Relaxed structures: SrRh2P2

One point defect at a time was put into SrRh2P2: Sr vacancy; Rh vacancy (site 1 of 2); Rh interstitial. The perfect cell has 30 atoms. Its lattice was held, and the atoms relaxed.

SrRh2P2 (P3221), relaxed in PBEsol:
{"group": "P3_221", "cell": {"a": 6.688, "c": 6.986}, "sites": [["P", "6c", 0.1162, 0.337, 0.6264], ["Rh", "3a", 0, 0.1285, "1/3"], ["Rh", "3b", 0, 0.5204, "5/6"], ["Sr", "3a", 0, 0.599, "1/3"]]}

SrRh2P2 (P3221), relaxed in r2SCAN+D3(BJ)-ATM:
{"group": "P3_221", "cell": {"a": 6.708, "c": 7.034}, "sites": [["P", "6c", 0.1186, 0.7807, 0.5413], ["Rh", "3a", 0, 0.4828, "1/3"], ["Rh", "3b", 0, 0.8719, "5/6"], ["Sr", "3b", 0, 0.4009, "5/6"]]}

A neutral Sr vacancy in SrRh2P2 (P3221), 30-atom cell, relaxed in r2SCAN:
{"group": "C2", "cell": {"a": 11.66, "b": 6.732, "c": 14.114, "beta": 90.0}, "sites": [["P", "4c", 0.0593, 0.2775, 0.1479], ["P", "4c", 0.0622, 0.2871, 0.6402], ["P", "4c", 0.1051, 0.7678, 0.3175], ["P", "4c", 0.1103, 0.7726, 0.811], ["P", "4c", 0.1619, 0.943, 0.519], ["P", "4c", 0.1691, 0.9518, 0.021], ["Rh", "2a", 0, 0.1275, 0], ["Rh", "2b", 0, 0.1359, 0.5], ["Rh", "4c", 0.0024, 0.5164, 0.7489], ["Rh", "4c", 0.0631, 0.9359, 0.1679], ["Rh", "4c", 0.0652, 0.9398, 0.6648], ["Rh", "4c", 0.2412, 0.244, 0.0836], ["Rh", "4c", 0.2433, 0.231, 0.5818], ["Sr", "2a", 0, 0.5995, 0], ["Sr", "4c", 0.1995, 0.2015, 0.3363], ["Sr", "4c", 0.2018, 0.2008, 0.8309]]}

A neutral Sr vacancy in SrRh2P2 (P3221), 30-atom cell, relaxed in PBEsol:
{"group": "C2", "cell": {"a": 11.584, "b": 6.688, "c": 13.972, "beta": 90.0}, "sites": [["P", "4c", 0.0578, 0.2786, 0.1483], ["P", "4c", 0.0605, 0.2892, 0.6406], ["P", "4c", 0.1066, 0.7692, 0.3185], ["P", "4c", 0.1116, 0.775, 0.8116], ["P", "4c", 0.1613, 0.938, 0.518], ["P", "4c", 0.1687, 0.9492, 0.0206], ["Rh", "2a", 0, 0.1286, 0], ["Rh", "2b", 0, 0.1356, 0.5], ["Rh", "4c", 0.0023, 0.5211, 0.7491], ["Rh", "4c", 0.0637, 0.9356, 0.168], ["Rh", "4c", 0.0653, 0.9399, 0.6651], ["Rh", "4c", 0.2392, 0.2424, 0.0835], ["Rh", "4c", 0.2408, 0.2275, 0.5815], ["Sr", "2a", 0, 0.5995, 0], ["Sr", "4c", 0.1998, 0.2015, 0.3361], ["Sr", "4c", 0.2018, 0.2015, 0.8309]]}

A neutral Sr vacancy in SrRh2P2 (P3221), 30-atom cell, relaxed in r2SCAN+D3(BJ)-ATM:
{"group": "C2", "cell": {"a": 11.619, "b": 6.708, "c": 14.069, "beta": 90.0}, "sites": [["P", "4c", 0.0589, 0.7218, 0.852], ["P", "4c", 0.0619, 0.7115, 0.36], ["P", "4c", 0.1057, 0.2324, 0.6822], ["P", "4c", 0.1108, 0.2268, 0.1889], ["P", "4c", 0.1615, 0.0591, 0.4812], ["P", "4c", 0.1692, 0.0489, 0.9791], ["Rh", "2a", 0, 0.872, 0], ["Rh", "2b", 0, 0.8636, 0.5], ["Rh", "4c", 0.0026, 0.4825, 0.2512], ["Rh", "4c", 0.0634, 0.0642, 0.832], ["Rh", "4c", 0.0652, 0.0604, 0.3352], ["Rh", "4c", 0.2407, 0.7561, 0.9164], ["Rh", "4c", 0.2428, 0.7704, 0.4184], ["Sr", "2a", 0, 0.4006, 0], ["Sr", "4c", 0.1996, 0.7985, 0.6637], ["Sr", "4c", 0.2019, 0.7988, 0.1692]]}

A neutral Rh vacancy (site 1 of 2) in SrRh2P2 (P3221), 30-atom cell, relaxed in r2SCAN:
{"group": "C2", "cell": {"a": 11.66, "b": 6.732, "c": 14.114, "beta": 90.0}, "sites": [["P", "4c", 0.0566, 0.2795, 0.146], ["P", "4c", 0.0697, 0.2815, 0.6485], ["P", "4c", 0.0997, 0.7744, 0.3126], ["P", "4c", 0.1146, 0.7746, 0.8118], ["P", "4c", 0.1681, 0.951, 0.021], ["P", "4c", 0.1758, 0.947, 0.5245], ["Rh", "2a", 0, 0.1317, 0], ["Rh", "4c", 0.0075, 0.5184, 0.7521], ["Rh", "4c", 0.0587, 0.937, 0.1663], ["Rh", "4c", 0.0726, 0.9376, 0.6661], ["Rh", "4c", 0.239, 0.2445, 0.0834], ["Rh", "4c", 0.2498, 0.7354, 0.4156], ["Sr", "2a", 0, 0.6016, 0], ["Sr", "2b", 0, 0.587, 0.5], ["Sr", "4c", 0.1891, 0.1949, 0.3371], ["Sr", "4c", 0.206, 0.1997, 0.8341]]}

A neutral Rh vacancy (site 1 of 2) in SrRh2P2 (P3221), 30-atom cell, relaxed in PBEsol:
{"group": "C2", "cell": {"a": 11.584, "b": 6.688, "c": 13.972, "beta": 90.0}, "sites": [["P", "4c", 0.0557, 0.2803, 0.147], ["P", "4c", 0.0666, 0.2807, 0.6481], ["P", "4c", 0.103, 0.7761, 0.3134], ["P", "4c", 0.1146, 0.776, 0.812], ["P", "4c", 0.168, 0.9483, 0.0202], ["P", "4c", 0.1711, 0.9467, 0.5219], ["Rh", "2a", 0, 0.1323, 0], ["Rh", "4c", 0.0059, 0.5217, 0.7511], ["Rh", "4c", 0.0602, 0.9367, 0.1664], ["Rh", "4c", 0.0703, 0.9369, 0.6655], ["Rh", "4c", 0.2376, 0.2417, 0.0837], ["Rh", "4c", 0.2467, 0.2331, 0.584], ["Sr", "2a", 0, 0.6009, 0], ["Sr", "2b", 0, 0.5868, 0.5], ["Sr", "4c", 0.1917, 0.1974, 0.3372], ["Sr", "4c", 0.205, 0.2, 0.8338]]}

A neutral Rh vacancy (site 1 of 2) in SrRh2P2 (P3221), 30-atom cell, relaxed in r2SCAN+D3(BJ)-ATM:
{"group": "C2", "cell": {"a": 11.619, "b": 6.708, "c": 14.069, "beta": 90.0}, "sites": [["P", "4c", 0.0565, 0.72, 0.8538], ["P", "4c", 0.0686, 0.7184, 0.3519], ["P", "4c", 0.1008, 0.2254, 0.6872], ["P", "4c", 0.1146, 0.2252, 0.1883], ["P", "4c", 0.1683, 0.0496, 0.9791], ["P", "4c", 0.1745, 0.0532, 0.4763], ["Rh", "2a", 0, 0.868, 0], ["Rh", "4c", 0.0069, 0.4809, 0.2481], ["Rh", "4c", 0.0592, 0.0632, 0.8337], ["Rh", "4c", 0.0719, 0.0626, 0.3342], ["Rh", "4c", 0.2389, 0.7561, 0.9165], ["Rh", "4c", 0.2493, 0.7654, 0.4157], ["Sr", "2a", 0, 0.3987, 0], ["Sr", "2b", 0, 0.4137, 0.5], ["Sr", "4c", 0.19, 0.8042, 0.6628], ["Sr", "4c", 0.2056, 0.8, 0.1661]]}

A neutral Rh interstitial in SrRh2P2 (P3221), 30-atom cell, relaxed in r2SCAN:
31
Lattice="6.7321 0 0 -3.3661 5.8302 0 0 0 14.1141" pbc="T T T"
Rh 0.361 0.724 0.029
P -1.982 4.431 0.343
Rh 3.553 2.451 1.037
Rh -0.204 5.626 1.263
P 1.649 1.342 2.005
Rh -2.922 5.122 2.383
Sr -1.015 2.441 2.578
P 1.513 5.081 2.701
Rh 1.866 2.966 3.603
P 3.779 3.912 4.452
Sr 2.736 0.029 4.728
Rh 5.899 0.007 4.751
P 0.417 1.974 5.093
Rh -1.577 2.845 5.934
P 4.865 0.715 6.789
Rh 0.441 0.756 7.097
Sr 2.043 3.522 7.091
P -1.827 4.572 7.386
Rh 3.246 0.022 8.254
P 1.522 1.278 9.131
Sr 5.355 2.349 9.41
Rh 3.772 5.095 9.433
P 1.454 5.157 9.729
Rh 1.704 3.025 10.562
P 3.658 3.879 11.449
Rh 5.816 0.016 11.751
Sr 2.641 0.06 11.827
P 0.264 1.946 11.998
Rh 5.065 2.805 12.854
Sr 1.595 3.702 13.883
P 4.772 0.804 13.981

A neutral Rh interstitial in SrRh2P2 (P3221), 30-atom cell, relaxed in PBEsol:
31
Lattice="6.6883 0 0 -3.3441 5.7922 0 0 0 13.9719" pbc="T T T"
Rh 0.366 0.724 0.025
P -1.982 4.392 0.321
Rh 3.525 2.432 1.04
Rh -0.226 5.584 1.242
P 1.624 1.34 1.988
Rh -2.903 5.085 2.36
Sr -1.001 2.442 2.547
P 1.493 5.067 2.663
Rh 1.868 2.97 3.565
P 3.773 3.89 4.418
Sr 2.72 0.034 4.679
Rh 5.854 0.009 4.701
P 0.432 1.96 5.03
Rh -1.551 2.801 5.875
P 4.826 0.693 6.73
Rh 0.438 0.756 7.026
Sr 2.026 3.496 7.019
P -1.83 4.528 7.303
Rh 3.195 0.021 8.169
P 1.499 1.285 9.049
Sr 5.317 2.337 9.318
Rh 3.75 5.059 9.339
P 1.439 5.141 9.622
Rh 1.708 3.03 10.458
P 3.652 3.858 11.349
Rh 5.772 0.015 11.638
Sr 2.632 0.057 11.708
P 0.286 1.925 11.869
Rh 5.047 2.759 12.728
Sr 1.579 3.673 13.744
P 4.741 0.777 13.85

A neutral Rh interstitial in SrRh2P2 (P3221), 30-atom cell, relaxed in r2SCAN+D3(BJ)-ATM:
31
Lattice="6.7082 0 0 -3.3541 5.8095 0 0 0 14.0687" pbc="T T T"
Rh 0.363 0.724 0.027
P -1.975 4.413 0.337
Rh 3.538 2.444 1.034
Rh -0.207 5.604 1.258
P 1.64 1.34 2
Rh -2.911 5.105 2.376
Sr -1.013 2.436 2.568
P 1.503 5.067 2.691
Rh 1.861 2.96 3.592
P 3.77 3.898 4.439
Sr 2.728 0.029 4.713
Rh 5.875 0.009 4.736
P 0.42 1.969 5.076
Rh -1.57 2.829 5.915
P 4.843 0.708 6.769
Rh 0.439 0.756 7.075
Sr 2.034 3.507 7.068
P -1.823 4.551 7.36
Rh 3.228 0.02 8.229
P 1.515 1.279 9.103
Sr 5.335 2.343 9.38
Rh 3.761 5.075 9.403
P 1.447 5.141 9.697
Rh 1.702 3.018 10.53
P 3.651 3.865 11.415
Rh 5.794 0.015 11.715
Sr 2.636 0.059 11.788
P 0.27 1.938 11.957
Rh 5.053 2.791 12.812
Sr 1.585 3.687 13.839
P 4.754 0.796 13.936
